Relaxed structures: NiZn

One point defect at a time was put into strained NiZn: Zn vacancy; Ni-on-Zn antisite. The perfect cell has 32 atoms. Its lattice was held, and the atoms relaxed.

NiZn (P4/mmm), under +3% of biaxial strain in the (001) plane, relaxed in PBE (VASP):
{"group": "P4/mmm", "cell": {"a": 2.792, "c": 3.133}, "sites": [["Ni", "1a", 0, 0, 0], ["Zn", "1d", 0.5, 0.5, 0.5]]}

A neutral Zn vacancy in NiZn (P4/mmm), under +3% of biaxial strain in the (001) plane, 32-atom cell, relaxed in PBE (VASP):
{"group": "I4/mmm", "cell": {"a": 7.898, "c": 12.531}, "sites": [["Ni", "16n", 0, 0.2458, 0.3765], ["Ni", "16n", 0, 0.2496, 0.1241], ["Zn", "2a", 0, 0, 0], ["Zn", "4c", 0, 0.5, 0], ["Zn", "4d", 0, 0.5, 0.25], ["Zn", "4e", 0, 0, 0.2504], ["Zn", "8f", 0.25, 0.25, 0.25], ["Zn", "8h", 0.2465, 0.2465, 0.5]]}

A neutral Ni-on-Zn antisite in NiZn (P4/mmm), under +3% of biaxial strain in the (001) plane, 32-atom cell, relaxed in PBE (VASP):
{"group": "I4/mmm", "cell": {"a": 7.898, "c": 12.531}, "sites": [["Ni", "2b", 0, 0, 0.5], ["Ni", "16n", 0, 0.2479, 0.3746], ["Ni", "16n", 0, 0.2499, 0.1238], ["Zn", "2a", 0, 0, 0], ["Zn", "4c", 0, 0.5, 0], ["Zn", "4d", 0, 0.5, 0.25], ["Zn", "4e", 0, 0, 0.2499], ["Zn", "8f", 0.25, 0.25, 0.25], ["Zn", "8h", 0.2451, 0.2451, 0.5]]}
